Relaxed structures: CeIrGe3

In CeIrGe3, one Ge atom in 15 (4-fold site) was replaced by Al or Si. All runs used one cell of 25 atoms, in which the atoms and the lattice relaxed.

CeIrGe3 (I4mm), spin-polarized, relaxed in r2SCAN (our DFT code) (doubtful):
{"group": "I4mm", "cell": {"a": 4.418, "c": 10.064}, "sites": [["Ce", "2a", 0, 0, 0.9999], ["Ge", "2a", 0, 0, 0.5767], ["Ge", "4b", 0, 0.5, 0.2343], ["Ir", "2a", 0, 0, 0.3387]]}

Al substituting for Ge (4-fold site) in CeIrGe3 (I4mm), 1 in 15, spin-polarized, relaxed in PBEsol (GPAW):
25
Lattice="6.5069 2.1821 -5.0244 2.1686 -6.5453 -5.0244 -6.5069 -2.1821 -5.0244" pbc="T T T"
Ce 2.186 -6.53 -15.04
Ge 0 -6.545 -12.725
Ge 2.191 -4.353 -12.748
Ir 2.192 -6.531 -11.689
Ce 0.005 -4.346 -10.051
Ce 4.32 -4.379 -10.016
Ge 2.095 -6.557 -9.316
Ge -2.095 -6.533 -9.316
Ge 2.169 -2.182 -9.294
Ge -2.147 -4.409 -7.701
Ge 2.131 -4.419 -7.714
Ge 0.023 -2.173 -7.706
Ge 4.315 -2.191 -7.706
Ge 2.206 0.056 -7.714
Al 0 -6.545 -7.622
Ir 4.314 -4.378 -6.665
Ir -4.338 -4.364 -6.649
Ir -0.004 -4.33 -6.605
Ir 4.341 -0.033 -6.605
Ce -2.174 -2.199 -5.026
Ce 2.169 -2.182 -5.003
Ge -0.007 -4.36 -4.238
Ge 4.345 -0.003 -4.238
Ge -0.023 -2.136 -2.676
Ge 2.146 -0.011 -2.699

Al substituting for Ge (4-fold site) in CeIrGe3 (I4mm), 1 in 15, spin-polarized, relaxed in r2SCAN (our DFT code) (doubtful):
25
Lattice="6.5864 2.2054 -5.0641 2.1945 -6.6134 -5.0641 -6.5864 -2.2054 -5.0641" pbc="T T T"
Ge -0.001 -6.614 -12.818
Ge 2.213 -4.4 -12.837
Ce 0.004 -4.395 -10.157
Ce -4.378 -8.805 -10.111
Ce 4.377 -4.422 -10.111
Ge -2.121 -6.603 -9.39
Ge 2.119 -6.624 -9.39
Ge 2.195 -2.204 -9.363
Ge 2.155 -4.471 -7.757
Ge 0.026 -2.204 -7.76
Ge 4.364 -2.204 -7.76
Ge 2.236 0.063 -7.757
Al -0.001 -6.614 -7.689
Ge -2.172 -4.465 -7.75
Ir -4.391 -4.41 -6.7
Ir -0.006 -4.388 -6.657
Ir 4.366 -4.417 -6.719
Ir 0.024 0.008 -6.719
Ir 4.396 -0.02 -6.657
Ce -2.2 -2.219 -5.092
Ce 2.195 -2.204 -5.063
Ge -0.005 -4.403 -4.269
Ge 4.395 -0.006 -4.269
Ge -0.024 -2.149 -2.686
Ge 2.177 -0.008 -2.708

Si substituting for Ge (4-fold site) in CeIrGe3 (I4mm), 1 in 15, spin-polarized, relaxed in PBEsol (GPAW):
25
Lattice="6.557 2.174 -4.9795 2.1855 -6.5217 -4.9795 -6.557 -2.174 -4.9795" pbc="T T T"
Ce 2.186 -6.516 -14.928
Ge 0 -6.522 -12.615
Ge 2.189 -4.353 -12.62
Ce 0.006 -4.36 -9.943
Ce 4.37 -4.354 -9.949
Ge -2.144 -6.52 -9.184
Ge 2.144 -6.523 -9.184
Ge 2.186 -2.174 -9.188
Si 0 -6.522 -7.619
Ge -2.189 -4.359 -7.632
Ge 2.19 -4.358 -7.631
Ge -0.002 -2.196 -7.629
Ge 4.373 -2.152 -7.629
Ge 2.181 0.01 -7.631
Ir 0 -4.409 -6.604
Ir -4.371 -4.348 -6.583
Ir 4.373 -4.337 -6.583
Ir -0.002 -0.011 -6.583
Ir 4.372 0.061 -6.604
Ce -2.192 -2.162 -4.964
Ce 2.186 -2.174 -4.962
Ge -0.006 -4.345 -4.222
Ge 4.377 -0.002 -4.222
Ge 0.003 -2.163 -2.652
Ge 2.182 0.005 -2.661
